Trigonal YIn3Al4O12 from first principles

YIn3Al4O12 was derived from GaAlO3 (R32; itself made from Al2O3 by substitution) by replacing Ga by In, then replacing 25% of the In by Y in an ordered pattern.

How was it computed?
Structure relaxed by PBEsol in the program VASP. Relaxed separately: the machine-learned potential MACE-MPA-0.

Computing times, on virtual CPUs of a shared server
Method | k-points | One run
PBEsol (VASP) | 4×4×4 | 4.8 min on 1 CPU
MACE-MPA-0 | n/a | under 1 s on 1 CPU
One run is the wall time to compute the 20-atom cell from scratch, at fixed geometry with those k-points, plus any analysis of its bands, orbitals and charges, which differs between methods.

What does the calculation predict?
Property | PBEsol | MACE-MPA-0
Band gap (eV) | 2.80 | n/a
Formation energy (eV/atom) | −2.548 | −2.577
Volume per atom (Å³) | 10.76 | 11.06
Bulk modulus (GPa) | n/a | 182
Harmonic-mean electron mass (m_e) | 0.306 | n/a

In PBEsol the gap is indirect; the valence edge is mainly O p; the conduction edge is mainly In s and O s.

What is known of its stability?
At 0 K, MACE-MPA-0 finds no imaginary vibration in a supercell of 80 atoms.

Where are the atoms?
data_YIn3Al4O12
_symmetry_space_group_name_H-M 'R3'
_symmetry_Int_Tables_number 146
_cell_length_a 5.231
_cell_length_b 5.231
_cell_length_c 27.237
_cell_angle_alpha 90
_cell_angle_beta 90
_cell_angle_gamma 120
loop_
_atom_site_label
_atom_site_fract_x
_atom_site_fract_y
_atom_site_fract_z
O1 0.0764 0.3918 0.1666
O2 0.3976 0.063 0.333
O3 0.3292 0.3345 0.0826
O4 0.6612 0.0024 0.2499
Al1 0 0 0.5505
Al2 0 0 0.0516
Al3 0 0 0.9488
Al4 0 0 0.4473
Y1 0 0 0.8067
In1 0 0 0.305
In2 0 0 0.6959
In3 0 0 0.1982

Y has 6 O at 2.13 to 2.36 Å; Al has 6 O at 1.93 to 2.00 Å; In has 6 O at 2.07 to 2.33 Å.